Cubic VMnFeAl from first principles

The starting structure is a calculated one from the Open Quantum Materials Database.

How was it computed?
We optimised the atoms and lattice with plane-wave PBEsol in our DFT code, keeping the symmetry. For comparison we relaxed it with the machine-learned potential MACE-MPA-0 and LDA (GPAW).

Computing times, on virtual CPUs of a shared AMD EPYC server
Method | k-points | One run
PBEsol (our DFT code) | 11×11×11 | not given
LDA (GPAW) | 11×11×11 | 3.9 min on 1 CPU
MS-PBEl (VASP) | 11×11×11 | not given
r2SCAN (GPAW) | 11×11×11 | 2.8 min on 4 CPUs
RPA@PBEsol (VASP) | n/a | not given
MACE-MPA-0 | n/a | under 1 s on 1 CPU
PBEsol+DMFT (w2dynamics) | 18×18×18 | not given
One run is the wall time to compute the 4-atom cell from scratch, at fixed geometry with those k-points, plus any analysis of its bands, orbitals and charges, which differs between methods. The RPA's time for a cell covers about twenty starts of its program, on the primitive cell and several k-meshes, which count as one run. DMFT's k-points and times are for primitive cells, which can have fewer atoms, and one run covers its bands and all the iterations of its loop.

The formation energy's elemental references include antiferromagnetic fcc Mn. Bulk VMnFeAl was computed with parallel spins. At its relaxed geometry under PBEsol, one antiparallel start ends within 15 meV per magnetic atom, so the true order is left open.

What does the calculation predict?
Formation energy (eV/atom): PBEsol gives −0.372, MACE-MPA-0 gives −0.361
Spin moment per atom (μB): PBEsol gives 0.24, LDA gives 0.16
Volume per atom (Å³): PBEsol gives 11.49, MACE-MPA-0 gives 11.91, LDA gives 11.18
Bulk modulus (GPa): PBEsol gives 225, MACE-MPA-0 gives 188

It has no band gap in PBEsol, and the states at the Fermi level are mainly Mn d and Fe d. The hybrid HSE06 in our DFT code has no result, as its electronic state failed the program's own checks. The hybrid HSE06 in the program VASP has no result, as it failed a test of convergence. Dynamical mean-field theory (PBEsol+DMFT in w2dynamics; U = 6.6 eV and J = 0.82 eV on Fe d; U = 6 eV and J = 0.76 eV on Mn d; U = 4.9 eV and J = 0.64 eV on V d) describes the paramagnet at 600 K. Such results depend on U and J. The paramagnet is a Fermi liquid. It has a mass enhancement of 1.6 and no large unscreened d moment.

What has been measured?
The measured saturation moment per atom is 0.21 μB at 3 K (Gupta et al., 2022; it includes the orbital moment), while PBEsol gives 0.24 μB.

What is known of its stability?
At 0 K, PBEsol finds no imaginary vibration at the zone centre. The RPA's numerical error is about 5 meV per atom in a crystal with a clear gap and 15 in one without (40 in a magnetic metal), or at times three times that, so it doesn't resolve smaller differences. Its formation energies count from magnetic elements whose own energies can be 0.1 to 0.2 eV per atom off. In RPA@PBEsol (VASP), at the PBEsol geometry and so with some strain energy, this crystal's formation energy from the elements is −0.300 eV/atom.

Where are the atoms?
The crystal is cubic (F-43m). Its primitive cell in extended XYZ format, in Å:
4
Lattice="0 2.8432 2.8432 2.8432 0 2.8432 2.8432 2.8432 0" pbc="T T T"
Al 2.843 2.843 2.843
V 0 0 0
Mn 4.265 4.265 4.265
Fe 1.422 1.422 1.422